Relaxed structures: Ga5N2As3

Hydrostatic pressure was applied to Ga5N2As3. The atoms and the lattice relaxed at each pressure.

Ga5N2As3 (Imm2), relaxed in r2SCAN (VASP):
{"group": "Imm2", "cell": {"a": 3.684, "b": 18.788, "c": 5.076}, "sites": [["As", "2b", 0, 0.5, 0.752], ["As", "4d", 0, 0.1139, 0.752], ["Ga", "2a", 0, 0, 0.9614], ["Ga", "4d", 0, 0.2157, 0.0486], ["Ga", "4d", 0, 0.3805, 0.9563], ["N", "4d", 0, 0.2893, 0.7614]]}

Ga5N2As3 (Imm2), relaxed in PBEsol (VASP):
{"group": "Imm2", "cell": {"a": 3.661, "b": 18.824, "c": 5.055}, "sites": [["As", "2a", 0, 0, 0.2453], ["As", "4d", 0, 0.3856, 0.2464], ["Ga", "2b", 0, 0.5, 0.0424], ["Ga", "4d", 0, 0.1202, 0.0471], ["Ga", "4d", 0, 0.2838, 0.9487], ["N", "4d", 0, 0.2114, 0.239]]}

Ga5N2As3 (Imm2), relaxed in LDA (SIESTA):
{"group": "Imm2", "cell": {"a": 3.649, "b": 18.724, "c": 5.038}, "sites": [["As", "2b", 0, 0.5, 0.2467], ["As", "4d", 0, 0.1146, 0.2467], ["Ga", "2a", 0, 0, 0.0429], ["Ga", "4d", 0, 0.2163, 0.948], ["Ga", "4d", 0, 0.3801, 0.0464], ["N", "4d", 0, 0.2887, 0.2392]]}

Ga5N2As3 (Imm2), at 3 GPa, relaxed in r2SCAN (VASP):
{"group": "Imm2", "cell": {"a": 3.641, "b": 18.656, "c": 5.018}, "sites": [["As", "2b", 0, 0.5, 0.2469], ["As", "4d", 0, 0.1142, 0.2466], ["Ga", "2a", 0, 0, 0.0417], ["Ga", "4d", 0, 0.2159, 0.949], ["Ga", "4d", 0, 0.3806, 0.0454], ["N", "4d", 0, 0.289, 0.2396]]}

Ga5N2As3 (Imm2), at 3 GPa, relaxed in PBEsol (VASP):
{"group": "Imm2", "cell": {"a": 3.609, "b": 18.721, "c": 4.989}, "sites": [["As", "2a", 0, 0, 0.2429], ["As", "4d", 0, 0.3852, 0.2441], ["Ga", "2b", 0, 0.5, 0.0466], ["Ga", "4d", 0, 0.1202, 0.0499], ["Ga", "4d", 0, 0.2835, 0.9462], ["N", "4d", 0, 0.2118, 0.24]]}

Ga5N2As3 (Imm2), at 3 GPa, relaxed in LDA (SIESTA):
{"group": "Imm2", "cell": {"a": 3.596, "b": 18.626, "c": 4.976}, "sites": [["As", "2b", 0, 0.5, 0.7558], ["As", "4d", 0, 0.1151, 0.7557], ["Ga", "2a", 0, 0, 0.9527], ["Ga", "4d", 0, 0.2167, 0.0545], ["Ga", "4d", 0, 0.3801, 0.9509], ["N", "4d", 0, 0.2882, 0.7597]]}

Ga5N2As3 (Imm2), at 6 GPa, relaxed in r2SCAN (VASP):
{"group": "Imm2", "cell": {"a": 3.606, "b": 18.539, "c": 4.966}, "sites": [["As", "2b", 0, 0.5, 0.2461], ["As", "4d", 0, 0.1145, 0.2456], ["Ga", "2a", 0, 0, 0.0442], ["Ga", "4d", 0, 0.216, 0.947], ["Ga", "4d", 0, 0.3808, 0.047], ["N", "4d", 0, 0.2887, 0.2403]]}

Ga5N2As3 (Imm2), at 6 GPa, relaxed in PBEsol (VASP):
{"group": "Imm2", "cell": {"a": 3.561, "b": 18.665, "c": 4.926}, "sites": [["As", "2a", 0, 0, 0.2401], ["As", "4d", 0, 0.3849, 0.2417], ["Ga", "2b", 0, 0.5, 0.0509], ["Ga", "4d", 0, 0.1202, 0.0529], ["Ga", "4d", 0, 0.2832, 0.9444], ["N", "4d", 0, 0.2122, 0.2405]]}

Ga5N2As3 (Imm2), at 6 GPa, relaxed in LDA (SIESTA):
{"group": "Imm2", "cell": {"a": 3.551, "b": 18.564, "c": 4.915}, "sites": [["As", "2a", 0, 0, 0.2418], ["As", "4d", 0, 0.3846, 0.242], ["Ga", "2b", 0, 0.5, 0.0512], ["Ga", "4d", 0, 0.1199, 0.0518], ["Ga", "4d", 0, 0.2831, 0.9438], ["N", "4d", 0, 0.2122, 0.2408]]}

Ga5N2As3 (Imm2), at 12 GPa, relaxed in r2SCAN (VASP):
{"group": "Imm2", "cell": {"a": 3.535, "b": 18.394, "c": 4.867}, "sites": [["As", "2a", 0, 0, 0.2433], ["As", "4d", 0, 0.3849, 0.2424], ["Ga", "2b", 0, 0.5, 0.0508], ["Ga", "4d", 0, 0.1191, 0.0508], ["Ga", "4d", 0, 0.2835, 0.9435], ["N", "4d", 0, 0.2118, 0.2413]]}

Ga5N2As3 (Imm2), at 12 GPa, relaxed in PBEsol (VASP):
{"group": "Imm2", "cell": {"a": 3.489, "b": 18.575, "c": 4.81}, "sites": [["As", "2a", 0, 0, 0.2359], ["As", "4d", 0, 0.3845, 0.2378], ["Ga", "2b", 0, 0.5, 0.058], ["Ga", "4d", 0, 0.1201, 0.0577], ["Ga", "4d", 0, 0.2828, 0.9416], ["N", "4d", 0, 0.2127, 0.2409]]}

Ga5N2As3 (Imm2), at 12 GPa, relaxed in LDA (SIESTA):
{"group": "Imm2", "cell": {"a": 3.49, "b": 18.424, "c": 4.808}, "sites": [["As", "2a", 0, 0, 0.2396], ["As", "4d", 0, 0.3841, 0.2392], ["Ga", "2b", 0, 0.5, 0.0571], ["Ga", "4d", 0, 0.1196, 0.0553], ["Ga", "4d", 0, 0.2827, 0.9409], ["N", "4d", 0, 0.2125, 0.2413]]}
